Relaxed structures: ScAlN2

In ScAlN2 at 9 GPa, every Sc atom was replaced by Ga, Y or In. Each began in the structure of ScAlN2, and the atoms and the lattice relaxed at 9 GPa within its symmetry.

GaAlN2 (I41/amd), at 9 GPa, relaxed in PBE (VASP):
{"group": "I4_1/amd", "origin": 2, "cell": {"a": 4.122, "c": 8.27}, "sites": [["Al", "4b", 0, 0.25, 0.375], ["Ga", "4a", 0, 0.25, 0.875], ["N", "8e", 0, 0.25, 0.1317]]}

YAlN2 (I41/amd), at 9 GPa, relaxed in PBE (VASP):
{"group": "I4_1/amd", "origin": 2, "cell": {"a": 4.638, "c": 8.523}, "sites": [["Al", "4b", 0, 0.25, 0.375], ["N", "8e", 0, 0.25, 0.1481], ["Y", "4a", 0, 0.25, 0.875]]}

InAlN2 (I41/amd), at 9 GPa, relaxed in PBE (VASP):
{"group": "I4_1/amd", "origin": 2, "cell": {"a": 4.399, "c": 8.624}, "sites": [["Al", "4b", 0, 0.25, 0.375], ["In", "4a", 0, 0.25, 0.875], ["N", "8e", 0, 0.25, 0.1457]]}
